Relaxed structures: Sc4Ir7Ge6

The amount of Ag in Sc4Ir7Ge6 was varied, by putting it in place of one Ir atom (6-fold site) in cells of 34 and 17 atoms. In each cell the atoms and the lattice relaxed.

Sc4Ir7Ge6 (Im-3m), relaxed in r2SCAN (our DFT code):
{"group": "Im-3m", "cell": {"a": 8.147}, "sites": [["Ge", "12e", 0, 0, 0.3131], ["Ir", "2a", 0, 0, 0], ["Ir", "12d", 0, 0.25, 0.5], ["Sc", "8c", 0.25, 0.25, 0.25]]}

Sc4Ir7Ge6 (Im-3m), relaxed in PBEsol (our DFT code):
{"group": "Im-3m", "cell": {"a": 8.105}, "sites": [["Ge", "12e", 0, 0, 0.3116], ["Ir", "2a", 0, 0, 0], ["Ir", "12d", 0, 0.25, 0.5], ["Sc", "8c", 0.25, 0.25, 0.25]]}

Sc4Ir7Ge6 (Im-3m), relaxed in SCAN (VASP):
{"group": "Im-3m", "cell": {"a": 8.078}, "sites": [["Ge", "12e", 0, 0, 0.3128], ["Ir", "2a", 0, 0, 0], ["Ir", "12d", 0, 0.25, 0.5], ["Sc", "8c", 0.25, 0.25, 0.25]]}

Sc4Ir7Ge6 (Im-3m), relaxed in OFR2 (VASP):
{"group": "Im-3m", "cell": {"a": 8.12}, "sites": [["Ge", "12e", 0, 0, 0.3123], ["Ir", "2a", 0, 0, 0], ["Ir", "12d", 0, 0.25, 0.5], ["Sc", "8c", 0.25, 0.25, 0.25]]}

Sc4Ir7Ge6 (Im-3m), relaxed in HSE06 (our DFT code):
{"group": "Im-3m", "cell": {"a": 8.128}, "sites": [["Ge", "12e", 0, 0, 0.3132], ["Ir", "2a", 0, 0, 0], ["Ir", "12d", 0, 0.25, 0.5], ["Sc", "8c", 0.25, 0.25, 0.25]]}

Sc4Ir7Ge6 (Im-3m), relaxed in LDA (SIESTA):
{"group": "Im-3m", "cell": {"a": 8.079}, "sites": [["Ge", "12e", 0, 0, 0.31], ["Ir", "2a", 0, 0, 0], ["Ir", "12d", 0, 0.25, 0.5], ["Sc", "8c", 0.25, 0.25, 0.25]]}

Ag substituting for Ir (6-fold site) in Sc4Ir7Ge6 (Im-3m), 7.14% Ag, relaxed in r2SCAN (our DFT code):
{"group": "Pm-3m", "cell": {"a": 8.189}, "sites": [["Ag", "1a", 0, 0, 0], ["Ge", "6e", 0, 0, 0.3236], ["Ge", "6f", 0.1873, 0.5, 0.5], ["Ir", "1b", 0.5, 0.5, 0.5], ["Ir", "12h", 0, 0.2522, 0.5], ["Sc", "8g", 0.2506, 0.2506, 0.2506]]}

Ag substituting for Ir (6-fold site) in Sc4Ir7Ge6 (Im-3m), 7.14% Ag, relaxed in PBEsol (our DFT code):
{"group": "Pm-3m", "cell": {"a": 8.144}, "sites": [["Ag", "1a", 0, 0, 0], ["Ge", "6e", 0, 0, 0.3211], ["Ge", "6f", 0.1886, 0.5, 0.5], ["Ir", "1b", 0.5, 0.5, 0.5], ["Ir", "12h", 0, 0.252, 0.5], ["Sc", "8g", 0.2513, 0.2513, 0.2513]]}

Ag substituting for Ir (6-fold site) in Sc4Ir7Ge6 (Im-3m), 7.14% Ag, relaxed in OFR2 (VASP):
{"group": "Pm-3m", "cell": {"a": 8.162}, "sites": [["Ag", "1a", 0, 0, 0], ["Ge", "6e", 0, 0, 0.3218], ["Ge", "6f", 0.1882, 0.5, 0.5], ["Ir", "1b", 0.5, 0.5, 0.5], ["Ir", "12h", 0, 0.2521, 0.5], ["Sc", "8g", 0.2509, 0.2509, 0.2509]]}

Ag substituting for Ir (6-fold site) in Sc4Ir7Ge6 (Im-3m), 7.14% Ag, relaxed in HSE06 (our DFT code):
{"group": "Pm-3m", "cell": {"a": 8.17}, "sites": [["Ag", "1a", 0, 0, 0], ["Ge", "6e", 0, 0, 0.324], ["Ge", "6f", 0.1874, 0.5, 0.5], ["Ir", "1b", 0.5, 0.5, 0.5], ["Ir", "12h", 0, 0.2524, 0.5], ["Sc", "8g", 0.2499, 0.2499, 0.2499]]}

Ag substituting for Ir (6-fold site) in Sc4Ir7Ge6 (Im-3m), 7.14% Ag, relaxed in LDA (SIESTA):
{"group": "Pm-3m", "cell": {"a": 8.115}, "sites": [["Ag", "1a", 0, 0, 0], ["Ge", "6e", 0, 0, 0.3189], ["Ge", "6f", 0.1902, 0.5, 0.5], ["Ir", "1b", 0.5, 0.5, 0.5], ["Ir", "12h", 0, 0.2519, 0.5], ["Sc", "8g", 0.2516, 0.2516, 0.2516]]}

Ag substituting for Ir (6-fold site) in Sc4Ir7Ge6 (Im-3m), 14.3% Ag, relaxed in r2SCAN (our DFT code):
{"group": "Im-3m", "cell": {"a": 8.235}, "sites": [["Ag", "2a", 0, 0, 0], ["Ge", "12e", 0, 0, 0.3229], ["Ir", "12d", 0, 0.25, 0.5], ["Sc", "8c", 0.25, 0.25, 0.25]]}

Ag substituting for Ir (6-fold site) in Sc4Ir7Ge6 (Im-3m), 14.3% Ag, relaxed in PBEsol (our DFT code):
{"group": "Im-3m", "cell": {"a": 8.184}, "sites": [["Ag", "2a", 0, 0, 0], ["Ge", "12e", 0, 0, 0.3203], ["Ir", "12d", 0, 0.25, 0.5], ["Sc", "8c", 0.25, 0.25, 0.25]]}

Ag substituting for Ir (6-fold site) in Sc4Ir7Ge6 (Im-3m), 14.3% Ag, relaxed in SCAN (VASP):
{"group": "Im-3m", "cell": {"a": 8.173}, "sites": [["Ag", "2a", 0, 0, 0], ["Ge", "12e", 0, 0, 0.3232], ["Ir", "12d", 0, 0.25, 0.5], ["Sc", "8c", 0.25, 0.25, 0.25]]}

Ag substituting for Ir (6-fold site) in Sc4Ir7Ge6 (Im-3m), 14.3% Ag, relaxed in OFR2 (VASP):
{"group": "Im-3m", "cell": {"a": 8.201}, "sites": [["Ag", "2a", 0, 0, 0], ["Ge", "12e", 0, 0, 0.3208], ["Ir", "12d", 0, 0.25, 0.5], ["Sc", "8c", 0.25, 0.25, 0.25]]}

Ag substituting for Ir (6-fold site) in Sc4Ir7Ge6 (Im-3m), 14.3% Ag, relaxed in HSE06 (our DFT code):
{"group": "Im-3m", "cell": {"a": 8.216}, "sites": [["Ag", "2a", 0, 0, 0], ["Ge", "12e", 0, 0, 0.3234], ["Ir", "12d", 0, 0.25, 0.5], ["Sc", "8c", 0.25, 0.25, 0.25]]}

Ag substituting for Ir (6-fold site) in Sc4Ir7Ge6 (Im-3m), 14.3% Ag, relaxed in LDA (SIESTA):
{"group": "Im-3m", "cell": {"a": 8.153}, "sites": [["Ag", "2a", 0, 0, 0], ["Ge", "12e", 0, 0, 0.3182], ["Ir", "12d", 0, 0.25, 0.5], ["Sc", "8c", 0.25, 0.25, 0.25]]}
